Relaxed structures: La3Ru2Sn3

In La3Ru2Sn3, every Sn atom was replaced by Ge or Pb. Each began in the structure of La3Ru2Sn3, and the atoms and the lattice relaxed within its symmetry.

La3Ru2Sn3 (C2/m), relaxed in PBEsol (our DFT code):
{"group": "C2/m", "cell": {"a": 16.493, "b": 4.776, "c": 5.135, "beta": 98.15}, "sites": [["La", "2a", 0, 0, 0], ["La", "4i", 0.1683, 0, 0.5762], ["Ru", "4i", 0.209, 0, 0.1005], ["Sn", "2d", 0, 0.5, 0.5], ["Sn", "4i", 0.1376, 0.5, 0.0559]]}

La3Ru2Sn3 (C2/m), relaxed in r2SCAN+SOC (our DFT code):
{"group": "C2/m", "cell": {"a": 16.828, "b": 4.821, "c": 5.202, "beta": 98.59}, "sites": [["La", "2a", 0, 0, 0], ["La", "4i", 0.1682, 0, 0.5731], ["Ru", "4i", 0.2073, 0, 0.0962], ["Sn", "2d", 0, 0.5, 0.5], ["Sn", "4i", 0.1403, 0.5, 0.0509]]}

La3Ru2Sn3 (C2/m), relaxed in MS-B86bl (VASP):
{"group": "C2/m", "cell": {"a": 16.706, "b": 4.796, "c": 5.197, "beta": 98.52}, "sites": [["La", "2a", 0, 0, 0], ["La", "4i", 0.1684, 0, 0.5753], ["Ru", "4i", 0.2087, 0, 0.096], ["Sn", "2d", 0, 0.5, 0.5], ["Sn", "4i", 0.1388, 0.5, 0.0544]]}

La3Ru2Sn3 (C2/m), relaxed in HSE06 (our DFT code):
{"group": "C2/m", "cell": {"a": 16.791, "b": 4.799, "c": 5.205, "beta": 99.1}, "sites": [["La", "2a", 0, 0, 0], ["La", "4i", 0.1684, 0, 0.5736], ["Ru", "4i", 0.2073, 0, 0.0977], ["Sn", "2d", 0, 0.5, 0.5], ["Sn", "4i", 0.1412, 0.5, 0.0504]]}

La3Ru2Ge3 (C2/m), relaxed in PBEsol (our DFT code):
{"group": "C2/m", "cell": {"a": 15.954, "b": 4.449, "c": 5.149, "beta": 99.99}, "sites": [["Ge", "2d", 0, 0.5, 0.5], ["Ge", "4i", 0.1425, 0.5, 0.042], ["La", "2a", 0, 0, 0], ["La", "4i", 0.1616, 0, 0.5687], ["Ru", "4i", 0.2086, 0, 0.0974]]}

La3Ru2Ge3 (C2/m), relaxed in r2SCAN+SOC (our DFT code):
{"group": "C2/m", "cell": {"a": 16.313, "b": 4.494, "c": 5.26, "beta": 101.2}, "sites": [["Ge", "2d", 0, 0.5, 0.5], ["Ge", "4i", 0.1486, 0.5, 0.0411], ["La", "2a", 0, 0, 0], ["La", "4i", 0.1599, 0, 0.5647], ["Ru", "4i", 0.2054, 0, 0.0868]]}

La3Ru2Pb3 (C2/m), relaxed in PBEsol (our DFT code):
{"group": "C2/m", "cell": {"a": 16.849, "b": 4.84, "c": 5.149, "beta": 97.92}, "sites": [["La", "2a", 0, 0, 0], ["La", "4i", 0.1728, 0, 0.5817], ["Pb", "2d", 0, 0.5, 0.5], ["Pb", "4i", 0.1348, 0.5, 0.0577], ["Ru", "4i", 0.2114, 0, 0.1068]]}

La3Ru2Pb3 (C2/m), relaxed in r2SCAN+SOC (our DFT code):
{"group": "C2/m", "cell": {"a": 17.153, "b": 4.869, "c": 5.208, "beta": 97.98}, "sites": [["La", "2a", 0, 0, 0], ["La", "4i", 0.1734, 0, 0.5799], ["Pb", "2d", 0, 0.5, 0.5], ["Pb", "4i", 0.1368, 0.5, 0.0541], ["Ru", "4i", 0.2102, 0, 0.107]]}

La3Ru2Pb3 (C2/m), relaxed in MS-B86bl (VASP):
{"group": "C2/m", "cell": {"a": 17.181, "b": 4.84, "c": 5.22, "beta": 98.65}, "sites": [["La", "2a", 0, 0, 0], ["La", "4i", 0.1732, 0, 0.5852], ["Pb", "2d", 0, 0.5, 0.5], ["Pb", "4i", 0.1357, 0.5, 0.0626], ["Ru", "4i", 0.2123, 0, 0.0989]]}

La3Ru2Pb3 (C2/m), relaxed in HSE06 (our DFT code):
{"group": "C2/m", "cell": {"a": 16.993, "b": 4.886, "c": 5.195, "beta": 96.51}, "sites": [["La", "2a", 0, 0, 0], ["La", "4i", 0.1741, 0, 0.5713], ["Pb", "2d", 0, 0.5, 0.5], ["Pb", "4i", 0.1373, 0.5, 0.0398], ["Ru", "4i", 0.2096, 0, 0.1226]]}

La3Ru2Ge3 (C2/m), held on the lattice of La3Ru2Sn3, relaxed in r2SCAN (our DFT code):
{"group": "C2/m", "cell": {"a": 16.82, "b": 4.826, "c": 5.195, "beta": 98.49}, "sites": [["Ge", "2d", 0, 0.5, 0.5], ["Ge", "4i", 0.1562, 0.5, 0.0416], ["La", "2a", 0, 0, 0], ["La", "4i", 0.158, 0, 0.5586], ["Ru", "4i", 0.1994, 0, 0.0687]]}

La3Ru2Ge3 (C2/m), held on the lattice of La3Ru2Sn3, relaxed in PBEsol (our DFT code):
{"group": "C2/m", "cell": {"a": 16.494, "b": 4.776, "c": 5.135, "beta": 98.16}, "sites": [["Ge", "2d", 0, 0.5, 0.5], ["Ge", "4i", 0.1507, 0.5, 0.0443], ["La", "2a", 0, 0, 0], ["La", "4i", 0.1613, 0, 0.5644], ["Ru", "4i", 0.2026, 0, 0.08]]}

La3Ru2Ge3 (C2/m), held on the lattice of La3Ru2Sn3, relaxed in r2SCAN+SOC (our DFT code):
{"group": "C2/m", "cell": {"a": 16.828, "b": 4.821, "c": 5.202, "beta": 98.59}, "sites": [["Ge", "2d", 0, 0.5, 0.5], ["Ge", "4i", 0.1562, 0.5, 0.0416], ["La", "2a", 0, 0, 0], ["La", "4i", 0.158, 0, 0.559], ["Ru", "4i", 0.1996, 0, 0.0693]]}
